Crystal record: Sr2VO3 (P-3m1)

This crystal was modelled from Ca2VO3 (P-3m1) by replacing Ca by Sr.

How was it computed?
HSE06: hybrid DFT (our DFT code), gave the structure
r2SCAN: meta-GGA DFT (our DFT code), relaxed for itself
RPA@r2SCAN: random-phase approximation (VASP), at the HSE06 geometry

Computing times, on virtual CPUs of a shared AMD EPYC server
Method | k-points | One run
HSE06 (our DFT code) | 9×9×4 | 44 s on 4 CPUs
r2SCAN (our DFT code) | 9×9×4 | 41 s on 1 CPU
r2SCAN+D3(BJ) (our DFT code) | 9×9×4 | 22 s on 1 CPU
HSE12s (our DFT code) | 5×5×2 | 42 s on 1 CPU
RPA@r2SCAN (VASP) | n/a | not given
PBEsol+DMFT (w2dynamics) | 12×12×4 | not given
One run is the wall time to compute the 6-atom cell from scratch, at fixed geometry with those k-points, plus any analysis of its bands, orbitals and charges, which differs between methods. The RPA's time for a cell covers about twenty starts of its program, on the primitive cell and several k-meshes, which count as one run. DMFT's k-points and times are for primitive cells, which can have fewer atoms, and one run covers its bands and all the iterations of its loop.

The RPA's numerical error is about 5 meV per atom in a crystal with a clear gap and 15 in one without (40 in a magnetic metal), or at times three times that, so it doesn't resolve smaller differences. Bulk Sr2VO3 (Sr2VO3) was computed with parallel spins. At its relaxed geometry under PBEsol, the lower of two antiparallel starts ends about 120 meV per magnetic atom lower, so the moment, gap and stability given are not the ground state's.

Where are the atoms?
The crystal is trigonal (P-3m1). Its primitive cell in extended XYZ format, in Å:
6
Lattice="3.4594 0 0 -1.7297 2.9959 0 0 0 8.2391" pbc="T T T"
O 0 0 4.12
O 0 1.997 7.176
O 1.73 0.999 1.063
Sr 0 1.997 2.585
Sr 1.73 0.999 5.654
V 0 0 0

Sr has 6 O at 2.51 to 2.52 Å; V has 6 O at 2.26 Å.

What does the calculation predict?
Property | HSE06 | r2SCAN | RPA@r2SCAN
Band gap (eV) | 2.14 | 0.81 | n/a
Formation energy (eV/atom) | −2.569 | −2.622 | −2.584
Spin moment per atom (μB) | 0.50 | 0.50 | n/a
Volume per atom (Å³) | 14.23 | 14.24 | n/a
Harmonic-mean electron mass (m_e) | n/a | 0.555 | n/a

PBEsol in our DFT code disagrees on the band gap, giving 0.00 eV. Dynamical mean-field theory (PBEsol+DMFT in w2dynamics; U = 5.8 eV and J = 0.64 eV on V d; a static U of 8 eV on O p) describes the paramagnet at 600 K. Such results depend on U and J, and a gap is typically 0.6 eV off. The paramagnet is an insulator, whose states are 89% V d just below the gap and 51% just above. It has a gap of about 3.4 eV and unscreened d moments of up to 2.9 μB.

What is known of its stability?
At 0 K, the machine-learned potential MACE-MPA-0 finds no imaginary vibration in a supercell of 24 atoms.